Relaxed structures: GeSc2Te4

In GeSc2Te4, one Sc atom in 10 (site 2 of 2) was replaced by Zn or Sn. All runs used one cell of 35 atoms, in which the atoms and the lattice relaxed.

Zn substituting for Sc (site 2 of 2) in GeSc2Te4 (I-4m2), 1 in 10, relaxed in PBE (VASP) (doubtful: the cells may differ in a second way, such as a distortion that only some of them made, so their differences needn't come from the stated change):
{"group": "I-4", "cell": {"a": 13.286, "c": 11.769}, "sites": [["Ge", "2b", 0, 0, 0.5], ["Ge", "8g", 0.1012, 0.7014, 0.9822], ["Sc", "2a", 0, 0, 0], ["Sc", "8g", 0.0952, 0.202, 0.2494], ["Sc", "8g", 0.102, 0.7027, 0.4978], ["Te", "4e", 0, 0, 0.2459], ["Te", "4f", 0, 0.5, 0.5256], ["Te", "8g", 0.0978, 0.2007, 0.5002], ["Te", "8g", 0.099, 0.6928, 0.2555], ["Te", "8g", 0.099, 0.1997, 0.9998], ["Te", "8g", 0.1078, 0.7085, 0.7436], ["Zn", "2d", 0, 0.5, 0.75]]}
